Relaxed structures: AlIn3Te4

In AlIn3Te4, every Te atom was replaced by N, P, S or Se. Each began in the structure of AlIn3Te4, and the atoms and the lattice relaxed within its symmetry.

AlIn3Te4 (Pm-3m), relaxed in PBEsol (our DFT code):
{"group": "Pm-3m", "cell": {"a": 6.074}, "sites": [["Al", "1a", 0, 0, 0], ["In", "3c", 0, 0.5, 0.5], ["Te", "1b", 0.5, 0.5, 0.5], ["Te", "3d", 0, 0, 0.5]]}

AlIn3Te4 (Pm-3m), relaxed in LDA (VASP):
{"group": "Pm-3m", "cell": {"a": 6.029}, "sites": [["Al", "1a", 0, 0, 0], ["In", "3c", 0, 0.5, 0.5], ["Te", "1b", 0.5, 0.5, 0.5], ["Te", "3d", 0, 0, 0.5]]}

AlIn3N4 (Pm-3m), unstable to distortion according to a learned potential, relaxed in PBEsol (our DFT code):
{"group": "Pm-3m", "cell": {"a": 4.538}, "sites": [["Al", "1a", 0, 0, 0], ["In", "3c", 0, 0.5, 0.5], ["N", "1b", 0.5, 0.5, 0.5], ["N", "3d", 0, 0, 0.5]]}

AlIn3N4 (Pm-3m), unstable to distortion according to a learned potential, relaxed in LDA (CP2K):
{"group": "Pm-3m", "cell": {"a": 4.52}, "sites": [["Al", "1a", 0, 0, 0], ["In", "3c", 0, 0.5, 0.5], ["N", "1b", 0.5, 0.5, 0.5], ["N", "3d", 0, 0, 0.5]]}

AlIn3P4 (Pm-3m), unstable to distortion according to a learned potential, relaxed in PBEsol (our DFT code):
{"group": "Pm-3m", "cell": {"a": 5.37}, "sites": [["Al", "1a", 0, 0, 0], ["In", "3c", 0, 0.5, 0.5], ["P", "1b", 0.5, 0.5, 0.5], ["P", "3d", 0, 0, 0.5]]}

AlIn3P4 (Pm-3m), unstable to distortion according to a learned potential, relaxed in r2SCAN (GPAW):
{"group": "Pm-3m", "cell": {"a": 5.405}, "sites": [["Al", "1a", 0, 0, 0], ["In", "3c", 0, 0.5, 0.5], ["P", "1b", 0.5, 0.5, 0.5], ["P", "3d", 0, 0, 0.5]]}

AlIn3P4 (Pm-3m), unstable to distortion according to a learned potential, relaxed in HSE06 (our DFT code):
{"group": "Pm-3m", "cell": {"a": 5.389}, "sites": [["Al", "1a", 0, 0, 0], ["In", "3c", 0, 0.5, 0.5], ["P", "1b", 0.5, 0.5, 0.5], ["P", "3d", 0, 0, 0.5]]}

AlIn3P4 (Pm-3m), unstable to distortion according to a learned potential, relaxed in LDA (CP2K):
{"group": "Pm-3m", "cell": {"a": 5.344}, "sites": [["Al", "1a", 0, 0, 0], ["In", "3c", 0, 0.5, 0.5], ["P", "1b", 0.5, 0.5, 0.5], ["P", "3d", 0, 0, 0.5]]}

AlIn3S4 (Pm-3m), unstable to distortion according to a learned potential, relaxed in HSE06 (our DFT code):
{"group": "Pm-3m", "cell": {"a": 5.529}, "sites": [["Al", "1a", 0, 0, 0], ["In", "3c", 0, 0.5, 0.5], ["S", "1b", 0.5, 0.5, 0.5], ["S", "3d", 0, 0, 0.5]]}

AlIn3S4 (Pm-3m), unstable to distortion according to a learned potential, relaxed in LDA (CP2K):
{"group": "Pm-3m", "cell": {"a": 5.453}, "sites": [["Al", "1a", 0, 0, 0], ["In", "3c", 0, 0.5, 0.5], ["S", "1b", 0.5, 0.5, 0.5], ["S", "3d", 0, 0, 0.5]]}

AlIn3Se4 (Pm-3m), unstable to distortion according to a learned potential, relaxed in PBEsol (our DFT code):
{"group": "Pm-3m", "cell": {"a": 5.721}, "sites": [["Al", "1a", 0, 0, 0], ["In", "3c", 0, 0.5, 0.5], ["Se", "1b", 0.5, 0.5, 0.5], ["Se", "3d", 0, 0, 0.5]]}

AlIn3Se4 (Pm-3m), unstable to distortion according to a learned potential, relaxed in LDA (VASP):
{"group": "Pm-3m", "cell": {"a": 5.676}, "sites": [["Al", "1a", 0, 0, 0], ["In", "3c", 0, 0.5, 0.5], ["Se", "1b", 0.5, 0.5, 0.5], ["Se", "3d", 0, 0, 0.5]]}

AlIn3Se4 (Pm-3m), unstable to distortion according to a learned potential, relaxed in r2SCAN (GPAW):
{"group": "Pm-3m", "cell": {"a": 5.771}, "sites": [["Al", "1a", 0, 0, 0], ["In", "3c", 0, 0.5, 0.5], ["Se", "1b", 0.5, 0.5, 0.5], ["Se", "3d", 0, 0, 0.5]]}

AlIn3Se4 (Pm-3m), held on the lattice of AlIn3Te4, relaxed in PBEsol (our DFT code):
{"group": "Pm-3m", "cell": {"a": 6.074}, "sites": [["Al", "1a", 0, 0, 0], ["In", "3c", 0, 0.5, 0.5], ["Se", "1b", 0.5, 0.5, 0.5], ["Se", "3d", 0, 0, 0.5]]}

AlIn3Se4 (Pm-3m), held on the lattice of AlIn3Te4, relaxed in r2SCAN (GPAW):
{"group": "Pm-3m", "cell": {"a": 6.134}, "sites": [["Al", "1a", 0, 0, 0], ["In", "3c", 0, 0.5, 0.5], ["Se", "1b", 0.5, 0.5, 0.5], ["Se", "3d", 0, 0, 0.5]]}

AlIn3Se4 (Pm-3m), held on the lattice of AlIn3Te4, relaxed in HSE06 (our DFT code):
{"group": "Pm-3m", "cell": {"a": 6.121}, "sites": [["Al", "1a", 0, 0, 0], ["In", "3c", 0, 0.5, 0.5], ["Se", "1b", 0.5, 0.5, 0.5], ["Se", "3d", 0, 0, 0.5]]}

AlIn3Se4 (Pm-3m), held on the lattice of AlIn3Te4, relaxed in LDA (CP2K):
{"group": "Pm-3m", "cell": {"a": 6.046}, "sites": [["Al", "1a", 0, 0, 0], ["In", "3c", 0, 0.5, 0.5], ["Se", "1b", 0.5, 0.5, 0.5], ["Se", "3d", 0, 0, 0.5]]}
